Computed properties of BaSr3Zr2Sn2O12 (I4mm)

BaSr3Zr2Sn2O12 was modelled from Ba2ZrSnO6 (P4/mmm; itself made from BaZrO3 by substitution) by replacing 75% of the Ba by Sr in an ordered pattern.

Structure relaxed by PBEsol in a DFT program. Also run on that structure: the hybrid PBE0+D3(BJ). Relaxed separately: the machine-learned potential MACE-MPA-0.

Computing times, on virtual CPUs of a shared Intel Xeon (Granite Rapids) server
Method | k-points | One run
PBEsol | 4×4×4 | 50 s on 1 CPU
r2SCAN | 4×4×4 | 54 s on 1 CPU
PBE0+D3(BJ) | 2×2×2 | 2 min on 1 CPU
MACE-MPA-0 | n/a | under 1 s on 1 CPU
One run is the wall time to compute the 20-atom cell from scratch, at fixed geometry with those k-points, plus any analysis of its bands, orbitals and charges, which differs between methods.

A machine-learned potential finds that this structure, once disturbed, distorts and gains at least 17 meV per atom.

Property | PBEsol | PBE0+D3(BJ) | MACE-MPA-0
Band gap (eV) | 2.63 | 5.06 | n/a
Formation energy (eV/atom) | −2.820 | n/a | −2.848
Volume per atom (Å³) | 13.89 | n/a | 14.51
Harmonic-mean electron mass (m_e) | 0.320 | n/a | n/a

In PBEsol the gap is nearly direct in this ordered cell; the valence edge is mainly O p.

At 0 K, PBEsol finds it unstable, with imaginary vibration at the zone centre (down to 155i cm⁻¹).

data_BaSr3Zr2Sn2O12
_symmetry_space_group_name_H-M 'I4mm'
_symmetry_Int_Tables_number 107
_cell_length_a 5.828
_cell_length_b 5.828
_cell_length_c 16.351
_cell_angle_alpha 90
_cell_angle_beta 90
_cell_angle_gamma 90
loop_
_atom_site_label
_atom_site_fract_x
_atom_site_fract_y
_atom_site_fract_z
O1 0 0.5 0.3762
O2 0.2529 0.2529 0.2497
O3 0 0.5 0.1235
O4 0.2474 0.2474 0.4967
Zr1 0 0.5 0.2515
Sn1 0 0.5 0.4999
Sr1 0 0 0.3833
Sr2 0 0 0.8771
Ba1 0 0 0.1246
Sr3 0 0 0.6273